Computed properties of Ba3Ag3AlCd2Ge6 (F222)

This crystal was derived from BaAgAlGe2 (I-4m2) by replacing 66.7% of the Al by Cd in an ordered pattern.

How was it computed?
Structure relaxed by r2SCAN in the program VASP. Relaxed separately: PBEsol (GPAW) and the machine-learned potential PET-OMAD-S.

Computing times, on virtual CPUs of a shared Intel Xeon server
Method | k-points | One run
r2SCAN (VASP) | 5×5×5 | not given
r2SCAN (GPAW) | 5×5×5 | 25 min on 8 CPUs
PBEsol (GPAW) | 5×5×5 | 4.3 min on 8 CPUs
PET-OMAD-S | n/a | under 1 s on 1 CPU
One run is the wall time to compute the 15-atom cell from scratch, at fixed geometry with those k-points, plus any analysis of its bands, orbitals and charges, which differs between methods.

The density of states is a broadened average over interpolated bands, and can be 20% or more from the value at the Fermi level itself.

What does the calculation predict?
Method | Formation energy (eV/atom) | Volume per atom (Å³) | Density of states within 0.4 eV of E_F (states/eV per atom)
r2SCAN | −0.411 | 23.50 | 0.25
PBEsol | −0.405 | 22.72 | 0.27
PET-OMAD-S | −0.400 | 22.65 | n/a

It has no band gap in r2SCAN.

What is known of its stability?
At 0 K, PET-OMAD-S finds a vibration that is very soft or unstable. Its r2SCAN energy of mixing from BaAgAlGe2 and BaAgCdGe2 in the I-4m2 structure is −9 meV/atom.

Where are the atoms?
The crystal is orthorhombic (F222). Its primitive cell in fractional coordinates:
a, b, c = 6.437, 6.437, 10.285 Å; α, β, γ = 80.81°, 99.19°, 60.69°
Cd 0.0851 0.4149 0.1701
Cd 0.4149 0.0851 0.8299
Al 0.75 0.75 0.5
Ge 0.6142 0.6142 0
Ge 0.9374 0.2955 0.659
Ge 0.2955 0.9374 0.341
Ge 0.0455 0.7216 0.341
Ge 0.3858 0.3858 0
Ge 0.7216 0.0455 0.659
Ag 0.584 0.916 0.1679
Ag 0.916 0.584 0.8321
Ag 0.25 0.25 0.5
Ba 0 0 0
Ba 0.334 0.666 0.6681
Ba 0.666 0.334 0.3319